Relaxed structures: K2LaYTe4

In K2LaYTe4, every Y atom was replaced by Al, Sc or Lu. Each began in the structure of K2LaYTe4, and the atoms and the lattice relaxed within its symmetry.

K2LaYTe4 (C2/m), relaxed in PBEsol (VASP):
{"group": "C2/m", "cell": {"a": 16.396, "b": 4.534, "c": 7.847, "beta": 99.18}, "sites": [["K", "4i", 0.2467, 0.5, 0.2508], ["La", "2a", 0, 0, 0], ["Te", "4i", 0.1054, 0, 0.3792], ["Te", "4i", 0.1087, 0.5, 0.8583], ["Y", "2d", 0, 0.5, 0.5]]}

K2LaScTe4 (C2/m), held on the lattice of K2LaYTe4, relaxed in PBEsol (VASP):
{"group": "C2/m", "cell": {"a": 16.396, "b": 4.534, "c": 7.847, "beta": 99.18}, "sites": [["K", "4i", 0.2439, 0.5, 0.252], ["La", "2a", 0, 0, 0], ["Sc", "2d", 0, 0.5, 0.5], ["Te", "4i", 0.0992, 0, 0.3871], ["Te", "4i", 0.1055, 0.5, 0.8456]]}
